Computed properties of FeAg3 (Pm-3m)

FeAg3 was modelled from Ag (Fm-3m) by replacing 25% of the Ag by Fe in an ordered pattern.

Structure relaxed by PBEsol in the program VASP. Also run on that structure: r2SCAN (GPAW). Relaxed separately: the machine-learned potential MACE-MPA-0.

Computing times, on virtual CPUs of a shared server
Method | k-points | One run
PBEsol (VASP) | 9×9×9 | not given
r2SCAN (GPAW) | 9×9×9 | 3.8 min on 2 CPUs
MACE-MPA-0 | n/a | under 1 s on 1 CPU
One run is the wall time to compute the 4-atom cell from scratch, at fixed geometry with those k-points, plus any analysis of its bands, orbitals and charges, which differs between methods.

PBEsol: This metal's shear constants change too much with the k-mesh or smearing to give. The plasma energy is the unscreened one, from the bands' slopes on the Fermi surface, which was sampled on a fine grid of its own, and not on the k-mesh. It is not the plasmon's energy, which is shifted by transitions between bands. Among metals that have been measured, Drude fits to optical data mostly come within 10% of such values for simple and noble metals. They are up to about 40% lower for transition metals and their compounds, and lower still for strongly correlated ones. Bulk FeAg3 was computed with parallel spins. At its relaxed geometry under PBEsol, the lower of two antiparallel starts ends about 115 meV per magnetic atom lower, so the moment, gap and stability given are not the ground state's.

Property | Method and value
Formation energy (eV/atom) | PBEsol gives 0.392, MACE-MPA-0 gives 0.354
Spin moment per atom (μB) | PBEsol gives 0.74, r2SCAN gives 0.78
Volume per atom (Å³) | PBEsol gives 15.73, MACE-MPA-0 gives 16.76
Drude plasma energy (mean over directions), in eV | PBEsol gives 6.30

It has no band gap in PBEsol, and the states at the Fermi level are mainly Fe d.

At 0 K, PBEsol finds no imaginary vibration at the zone centre. In PBEsol it is unstable against its elements.

data_FeAg3
_symmetry_space_group_name_H-M 'Pm-3m'
_symmetry_Int_Tables_number 221
_cell_length_a 3.977
_cell_length_b 3.977
_cell_length_c 3.977
_cell_angle_alpha 90
_cell_angle_beta 90
_cell_angle_gamma 90
loop_
_atom_site_label
_atom_site_fract_x
_atom_site_fract_y
_atom_site_fract_z
Fe1 0 0 0
Ag1 0 0.5 0.5